Relaxed structures: Nb4B2SnS

In Nb4B2SnS, a fraction x of the S atoms was replaced by Se. Every composition used one cell of 16 atoms with 2 of these sites, and the atoms and the lattice relaxed.

Nb4B2SnS (Amm2), relaxed in r2SCAN (VASP):
{"group": "Amm2", "cell": {"a": 12.717, "b": 3.333, "c": 5.785}, "sites": [["B", "4c", 0.2696, 0, 0.6667], ["Nb", "4c", 0.179, 0, 0.3336], ["Nb", "4c", 0.3651, 0, 0.9997], ["S", "2b", 0.5, 0, 0.3332], ["Sn", "2a", 0, 0, 0.0002]]}

Nb4B2SnS (Amm2), relaxed in PBEsol (VASP):
{"group": "Amm2", "cell": {"a": 12.66, "b": 3.298, "c": 5.721}, "sites": [["B", "4c", 0.2699, 0, 0.6667], ["Nb", "4c", 0.1786, 0, 0.3336], ["Nb", "4c", 0.3667, 0, 0.9998], ["S", "2b", 0.5, 0, 0.3332], ["Sn", "2a", 0, 0, 0.0001]]}

Nb8B4Sn2SeS (Imm2), relaxed in PBEsol (VASP):
{"group": "Imm2", "cell": {"a": 3.315, "b": 25.468, "c": 5.756}, "sites": [["B", "4d", 0, 0.1156, 0.3333], ["B", "4d", 0, 0.3825, 0.3333], ["Nb", "4d", 0, 0.0696, 0.9927], ["Nb", "4d", 0, 0.1621, 0.6645], ["Nb", "4d", 0, 0.3385, 0.6683], ["Nb", "4d", 0, 0.4316, 0.0078], ["S", "2a", 0, 0, 0.668], ["Se", "2b", 0, 0.5, 0.666], ["Sn", "4d", 0, 0.2496, 0.9998]]}

Nb4B2SnSe (Amm2), relaxed in r2SCAN (VASP):
{"group": "Amm2", "cell": {"a": 12.869, "b": 3.368, "c": 5.847}, "sites": [["B", "4c", 0.2639, 0, 0.6667], ["Nb", "4c", 0.1748, 0, 0.3335], ["Nb", "4c", 0.3561, 0, 0.9997], ["Se", "2b", 0.5, 0, 0.3332], ["Sn", "2a", 0, 0, 0.0002]]}

Nb4B2SnSe (Amm2), relaxed in PBEsol (VASP):
{"group": "Amm2", "cell": {"a": 12.836, "b": 3.329, "c": 5.777}, "sites": [["B", "4c", 0.264, 0, 0.6667], ["Nb", "4c", 0.1742, 0, 0.3335], ["Nb", "4c", 0.3573, 0, 0.9997], ["Se", "2b", 0.5, 0, 0.3332], ["Sn", "2a", 0, 0, 0.0002]]}
